Computed properties of Ga2Te2ClBr (P-1)

This crystal was derived from Al2Te2ClBr (Cm) by replacing Al by Ga, then rearranging the Cl and Br atoms into a pattern of space group P-1.

Structure relaxed by r2SCAN+D3(BJ) in our DFT code. Also run on that structure: the hybrid HSE06+D3(BJ) (VASP). Relaxed separately: rVV10 (our DFT code).

Computing times, on virtual CPUs of a shared Intel Xeon server
Method | k-points | One run
r2SCAN+D3(BJ) (our DFT code) | 3×3×2 | 2.6 min on 4 CPUs
r2SCAN+D3(BJ) (GPAW) | 3×3×2 | not given
rVV10 (our DFT code) | 3×3×2 | 2.5 min on 2 CPUs
r2SCAN+D4 (our DFT code) | 3×3×2 | 2 min on 2 CPUs
r2SCANh (VASP) | 2×2×1 | not given
HSE06+D3(BJ) (VASP) | 2×2×1 | not given
One run is the wall time to compute the 24-atom cell from scratch, at fixed geometry with those k-points, plus any analysis of its bands, orbitals and charges, which differs between methods.

Spin-orbit coupling is left out of the properties listed below, though the crystal holds Te. The formation energy's elemental references include the Br2 molecule.

Triclinic, P-1 (No. 2), with a = 9.674 Å, b = 9.700 Å, c = 10.300 Å, α = 78.2°, β = 62.1°, γ = 64.2°
Ga 2i (0.180, 0.143, 0.4021), 2i (0.559, 0.109, 0.3561), 2i (0.309, 0.357, 0.1079), 2i (0.930, 0.395, 0.1495)
Cl 2i (0.061, 0.823, 0.4083), 2i (0.688, 0.434, 0.3387)
Br 2i (0.434, 0.684, 0.0955), 2i (0.814, 0.072, 0.1534)
Te 2i (0.553, 0.111, 0.6147), 2i (0.292, 0.363, 0.3715), 2i (0.047, 0.612, 0.1162), 2i (0.193, 0.140, 0.1407)

Band gap (eV): r2SCAN+D3(BJ) gives 1.46, HSE06+D3(BJ) gives 1.91, rVV10 gives 0.84
Formation energy (eV/atom): r2SCAN+D3(BJ) gives −0.775, rVV10 gives −0.677
Volume per atom (Å³): r2SCAN+D3(BJ) gives 32.04, rVV10 gives 32.15
Harmonic-mean electron mass (m_e): r2SCAN+D3(BJ) gives 0.344, rVV10 gives 0.335

In r2SCAN+D3(BJ) the gap is indirect; the valence edge is mainly Te p; the conduction edge is mainly Ga s and Te p.